Relaxed structures: TiPd6Bi

In TiPd6Bi, every Ti atom was replaced by Zr or Pb. Each began in the structure of TiPd6Bi, and the atoms and the lattice relaxed within its symmetry.

TiPd6Bi (P4/mmm), relaxed in r2SCAN (VASP):
{"group": "P4/mmm", "cell": {"a": 4.0, "c": 8.035}, "sites": [["Bi", "1b", 0, 0, 0.5], ["Pd", "1c", 0.5, 0.5, 0], ["Pd", "1d", 0.5, 0.5, 0.5], ["Pd", "4i", 0, 0.5, 0.2306], ["Ti", "1a", 0, 0, 0]]}

TiPd6Bi (P4/mmm), relaxed in PBEsol (VASP):
{"group": "P4/mmm", "cell": {"a": 3.965, "c": 7.956}, "sites": [["Bi", "1b", 0, 0, 0.5], ["Pd", "1c", 0.5, 0.5, 0], ["Pd", "1d", 0.5, 0.5, 0.5], ["Pd", "4i", 0, 0.5, 0.2314], ["Ti", "1a", 0, 0, 0]]}

TiPd6Bi (P4/mmm), relaxed in BEEF-vdW (VASP):
{"group": "P4/mmm", "cell": {"a": 4.062, "c": 8.154}, "sites": [["Bi", "1b", 0, 0, 0.5], ["Pd", "1c", 0.5, 0.5, 0], ["Pd", "1d", 0.5, 0.5, 0.5], ["Pd", "4i", 0, 0.5, 0.2293], ["Ti", "1a", 0, 0, 0]]}

ZrPd6Bi (P4/mmm), relaxed in r2SCAN (VASP):
{"group": "P4/mmm", "cell": {"a": 4.048, "c": 8.147}, "sites": [["Bi", "1b", 0, 0, 0.5], ["Pd", "1c", 0.5, 0.5, 0], ["Pd", "1d", 0.5, 0.5, 0.5], ["Pd", "4i", 0, 0.5, 0.2379], ["Zr", "1a", 0, 0, 0]]}

ZrPd6Bi (P4/mmm), relaxed in PBEsol (VASP):
{"group": "P4/mmm", "cell": {"a": 4.012, "c": 8.069}, "sites": [["Bi", "1b", 0, 0, 0.5], ["Pd", "1c", 0.5, 0.5, 0], ["Pd", "1d", 0.5, 0.5, 0.5], ["Pd", "4i", 0, 0.5, 0.2388], ["Zr", "1a", 0, 0, 0]]}

ZrPd6Bi (P4/mmm), relaxed in BEEF-vdW (VASP):
{"group": "P4/mmm", "cell": {"a": 4.108, "c": 8.276}, "sites": [["Bi", "1b", 0, 0, 0.5], ["Pd", "1c", 0.5, 0.5, 0], ["Pd", "1d", 0.5, 0.5, 0.5], ["Pd", "4i", 0, 0.5, 0.2364], ["Zr", "1a", 0, 0, 0]]}

PbPd6Bi (P4/mmm), relaxed in r2SCAN (VASP):
{"group": "P4/mmm", "cell": {"a": 4.097, "c": 8.162}, "sites": [["Bi", "1b", 0, 0, 0.5], ["Pb", "1a", 0, 0, 0], ["Pd", "1c", 0.5, 0.5, 0], ["Pd", "1d", 0.5, 0.5, 0.5], ["Pd", "4i", 0, 0.5, 0.2483]]}

PbPd6Bi (P4/mmm), relaxed in PBEsol (VASP):
{"group": "P4/mmm", "cell": {"a": 4.055, "c": 8.086}, "sites": [["Bi", "1b", 0, 0, 0.5], ["Pb", "1a", 0, 0, 0], ["Pd", "1c", 0.5, 0.5, 0], ["Pd", "1d", 0.5, 0.5, 0.5], ["Pd", "4i", 0, 0.5, 0.2483]]}

PbPd6Bi (P4/mmm), relaxed in BEEF-vdW (VASP):
{"group": "P4/mmm", "cell": {"a": 4.17, "c": 8.307}, "sites": [["Bi", "1b", 0, 0, 0.5], ["Pb", "1a", 0, 0, 0], ["Pd", "1c", 0.5, 0.5, 0], ["Pd", "1d", 0.5, 0.5, 0.5], ["Pd", "4i", 0, 0.5, 0.2486]]}

PbPd6Bi (P4/mmm), held on the lattice of TiPd6Bi, relaxed in r2SCAN (VASP):
{"group": "P4/mmm", "cell": {"a": 4.0, "c": 8.036}, "sites": [["Bi", "1b", 0, 0, 0.5], ["Pb", "1a", 0, 0, 0], ["Pd", "1c", 0.5, 0.5, 0], ["Pd", "1d", 0.5, 0.5, 0.5], ["Pd", "4i", 0, 0.5, 0.2486]]}

PbPd6Bi (P4/mmm), held on the lattice of TiPd6Bi, relaxed in PBEsol (VASP):
{"group": "P4/mmm", "cell": {"a": 3.965, "c": 7.956}, "sites": [["Bi", "1b", 0, 0, 0.5], ["Pb", "1a", 0, 0, 0], ["Pd", "1c", 0.5, 0.5, 0], ["Pd", "1d", 0.5, 0.5, 0.5], ["Pd", "4i", 0, 0.5, 0.2486]]}

PbPd6Bi (P4/mmm), held on the lattice of TiPd6Bi, relaxed in BEEF-vdW (VASP):
{"group": "P4/mmm", "cell": {"a": 4.062, "c": 8.154}, "sites": [["Bi", "1b", 0, 0, 0.5], ["Pb", "1a", 0, 0, 0], ["Pd", "1c", 0.5, 0.5, 0], ["Pd", "1d", 0.5, 0.5, 0.5], ["Pd", "4i", 0, 0.5, 0.2486]]}
